Relaxed structures: ScBO3

The amount of Sn in ScBO3 was varied, by putting it in place of one Sc atom in cells of 40 and 20 atoms. In each cell the atoms and the lattice relaxed.

Sn substituting for Sc in ScBO3 (R-3c), 12.5% Sn, spin-polarized, relaxed in PBEsol (VASP):
{"group": "R-3", "cell": {"a": 9.577, "c": 15.359}, "sites": [["B", "6c", 0, 0, 0.2492], ["B", "18f", 0.0042, 0.5021, 0.7489], ["O", "18f", 0.0002, 0.8553, 0.2494], ["O", "18f", 0.0004, 0.356, 0.2489], ["O", "18f", 0.0201, 0.185, 0.0834], ["O", "18f", 0.0222, 0.8271, 0.5877], ["Sc", "3a", 0, 0, 0], ["Sc", "9d", 0, 0.5, 0.5], ["Sc", "9e", 0, 0.5, 0], ["Sn", "3b", 0, 0, 0.5]]}

Sn substituting for Sc in ScBO3 (R-3c), 25% Sn, spin-polarized, relaxed in PBEsol (VASP):
{"group": "R-3", "cell": {"a": 4.816, "c": 30.923}, "sites": [["B", "6c", 0, 0, 0.1261], ["B", "6c", 0, 0, 0.3777], ["O", "18f", 0.0029, 0.7136, 0.126], ["O", "18f", 0.0216, 0.297, 0.3775], ["Sc", "3b", 0, 0, 0.5], ["Sc", "6c", 0, 0, 0.2474], ["Sn", "3a", 0, 0, 0]]}
